Relaxed structures: Cd2Zn2S3Se

In Cd2Zn2S3Se, every Zn atom was replaced by Hg or Pb. Each began in the structure of Cd2Zn2S3Se, and the atoms and the lattice relaxed within its symmetry.

Cd2Zn2S3Se (Pmm2), relaxed in r2SCAN (our DFT code):
{"group": "Pmm2", "cell": {"a": 3.993, "b": 4.018, "c": 11.523}, "sites": [["Cd", "1d", 0.5, 0.5, 0.5098], ["Cd", "1d", 0.5, 0.5, 0.9969], ["S", "1b", 0, 0.5, 0.8618], ["S", "1c", 0.5, 0, 0.131], ["S", "1c", 0.5, 0, 0.6439], ["Se", "1b", 0, 0.5, 0.3623], ["Zn", "1a", 0, 0, 0.2409], ["Zn", "1a", 0, 0, 0.7534]]}

Cd2Zn2S3Se (Pmm2), relaxed in PBEsol (our DFT code):
{"group": "Pmm2", "cell": {"a": 3.966, "b": 3.991, "c": 11.422}, "sites": [["Cd", "1d", 0.5, 0.5, 0.5101], ["Cd", "1d", 0.5, 0.5, 0.9968], ["S", "1b", 0, 0.5, 0.8621], ["S", "1c", 0.5, 0, 0.1306], ["S", "1c", 0.5, 0, 0.6437], ["Se", "1b", 0, 0.5, 0.3626], ["Zn", "1a", 0, 0, 0.2407], ["Zn", "1a", 0, 0, 0.7535]]}

Cd2Zn2S3Se (Pmm2), relaxed in AM05 (VASP):
{"group": "Pmm2", "cell": {"a": 3.985, "b": 4.009, "c": 11.468}, "sites": [["Cd", "1d", 0.5, 0.5, 0.5099], ["Cd", "1d", 0.5, 0.5, 0.9968], ["S", "1b", 0, 0.5, 0.862], ["S", "1c", 0.5, 0, 0.1308], ["S", "1c", 0.5, 0, 0.6437], ["Se", "1b", 0, 0.5, 0.3625], ["Zn", "1a", 0, 0, 0.2408], ["Zn", "1a", 0, 0, 0.7534]]}

Cd2Zn2S3Se (Pmm2), relaxed in SCAN (VASP):
{"group": "Pmm2", "cell": {"a": 3.989, "b": 4.019, "c": 11.451}, "sites": [["Cd", "1d", 0.5, 0.5, 0.5102], ["Cd", "1d", 0.5, 0.5, 0.9967], ["S", "1b", 0, 0.5, 0.8618], ["S", "1c", 0.5, 0, 0.1306], ["S", "1c", 0.5, 0, 0.6447], ["Se", "1b", 0, 0.5, 0.3616], ["Zn", "1a", 0, 0, 0.2398], ["Zn", "1a", 0, 0, 0.7546]]}

Cd2Hg2S3Se (Pmm2), relaxed in r2SCAN (our DFT code):
{"group": "Pmm2", "cell": {"a": 4.227, "b": 4.228, "c": 11.88}, "sites": [["Cd", "1d", 0.5, 0.5, 0.0033], ["Cd", "1d", 0.5, 0.5, 0.4905], ["Hg", "1a", 0, 0, 0.2465], ["Hg", "1a", 0, 0, 0.7595], ["S", "1b", 0, 0.5, 0.3701], ["S", "1b", 0, 0.5, 0.8833], ["S", "1c", 0.5, 0, 0.1233], ["Se", "1c", 0.5, 0, 0.6235]]}

Cd2Hg2S3Se (Pmm2), relaxed in PBEsol (our DFT code):
{"group": "Pmm2", "cell": {"a": 4.187, "b": 4.19, "c": 11.786}, "sites": [["Cd", "1d", 0.5, 0.5, 0.0034], ["Cd", "1d", 0.5, 0.5, 0.4903], ["Hg", "1a", 0, 0, 0.2465], ["Hg", "1a", 0, 0, 0.7599], ["S", "1b", 0, 0.5, 0.3699], ["S", "1b", 0, 0.5, 0.8831], ["S", "1c", 0.5, 0, 0.1233], ["Se", "1c", 0.5, 0, 0.6236]]}

Cd2Hg2S3Se (Pmm2), relaxed in AM05 (VASP):
{"group": "Pmm2", "cell": {"a": 4.21, "b": 4.211, "c": 11.851}, "sites": [["Cd", "1d", 0.5, 0.5, 0.0033], ["Cd", "1d", 0.5, 0.5, 0.4905], ["Hg", "1a", 0, 0, 0.2466], ["Hg", "1a", 0, 0, 0.7595], ["S", "1b", 0, 0.5, 0.37], ["S", "1b", 0, 0.5, 0.883], ["S", "1c", 0.5, 0, 0.1235], ["Se", "1c", 0.5, 0, 0.6237]]}

Cd2Hg2S3Se (Pmm2), relaxed in SCAN (VASP):
{"group": "Pmm2", "cell": {"a": 4.209, "b": 4.211, "c": 11.865}, "sites": [["Cd", "1d", 0.5, 0.5, 0.5097], ["Cd", "1d", 0.5, 0.5, 0.9967], ["Hg", "1a", 0, 0, 0.2409], ["Hg", "1a", 0, 0, 0.7535], ["S", "1b", 0, 0.5, 0.8761], ["S", "1c", 0.5, 0, 0.1171], ["S", "1c", 0.5, 0, 0.6301], ["Se", "1b", 0, 0.5, 0.376]]}

Cd2Pb2S3Se (Pmm2), unstable to distortion according to a learned potential, relaxed in r2SCAN (our DFT code):
{"group": "Pmm2", "cell": {"a": 4.344, "b": 4.445, "c": 12.901}, "sites": [["Cd", "1d", 0.5, 0.5, 0.0036], ["Cd", "1d", 0.5, 0.5, 0.4921], ["Pb", "1a", 0, 0, 0.2475], ["Pb", "1a", 0, 0, 0.7602], ["S", "1b", 0, 0.5, 0.3857], ["S", "1b", 0, 0.5, 0.8979], ["S", "1c", 0.5, 0, 0.1061], ["Se", "1c", 0.5, 0, 0.6069]]}

Cd2Pb2S3Se (Pmm2), unstable to distortion according to a learned potential, relaxed in PBEsol (our DFT code):
{"group": "Pmm2", "cell": {"a": 4.308, "b": 4.409, "c": 12.768}, "sites": [["Cd", "1d", 0.5, 0.5, 0.0037], ["Cd", "1d", 0.5, 0.5, 0.4919], ["Pb", "1a", 0, 0, 0.2475], ["Pb", "1a", 0, 0, 0.7604], ["S", "1b", 0, 0.5, 0.3859], ["S", "1b", 0, 0.5, 0.8983], ["S", "1c", 0.5, 0, 0.1057], ["Se", "1c", 0.5, 0, 0.6067]]}
